Computed properties of Ba4BiAsSb2O12 (I4/mmm)

Ba4BiAsSb2O12 was derived from Ba2BiVO6 (P4/mmm; itself made from BaHfO3 by substitution) by replacing V by Sb, then replacing 50% of the Bi by As in an ordered pattern.

We optimised the atoms and lattice with plane-wave PBEsol in VASP, keeping the symmetry. For comparison we relaxed it with the machine-learned potential MACE-MPA-0.

Computing times, on virtual CPUs of a shared server
Method | k-points | One run
PBEsol (VASP) | 6×6×6 | 4 min on 4 CPUs
MACE-MPA-0 | n/a | under 1 s on 1 CPU
One run is the wall time to compute the 20-atom cell from scratch, at fixed geometry with those k-points, plus any analysis of its bands, orbitals and charges, which differs between methods.

A machine-learned potential finds that this structure, once disturbed, distorts and gains at least 16 meV per atom. The density of states is a broadened average over interpolated bands, and can be 20% or more from the value at the Fermi level itself.

Property | Method and value
Formation energy (eV/atom) | PBEsol gives −2.102, MACE-MPA-0 gives −2.110
Volume per atom (Å³) | PBEsol gives 14.73, MACE-MPA-0 gives 15.46
Bulk modulus (GPa) | MACE-MPA-0 gives 120
Density of states within 0.4 eV of E_F (states/eV per atom) | PBEsol gives 0.07

It has no band gap in PBEsol, and the states at the Fermi level are mainly O p and Sb s.

At 0 K, MACE-MPA-0 finds it unstable, with imaginary vibration at the zone centre (down to 229i cm⁻¹).

The crystal is tetragonal (I4/mmm). Its primitive cell in fractional coordinates:
a, b, c = 5.904, 5.904, 9.425 Å; α, β, γ = 108.25°, 108.25°, 90°
O 0.2258 0.2258 0
O 0.7742 0.7742 0
O 0.8869 0.8869 0.7738
O 0.366 0.366 0.732
O 0.2258 0.7742 0
O 0.7742 0.2258 0
O 0 0 0.5
O 0.5 0.5 0.5
O 0.634 0.634 0.268
O 0.1131 0.1131 0.2262
O 0 0.5 0.5
O 0.5 0 0.5
Sb 0.7528 0.7528 0.5056
Sb 0.2472 0.2472 0.4944
Ba 0.3778 0.8778 0.7555
Ba 0.8778 0.3778 0.7555
Ba 0.1222 0.6222 0.2445
Ba 0.6222 0.1222 0.2445
As 0 0 0
Bi 0.5 0.5 0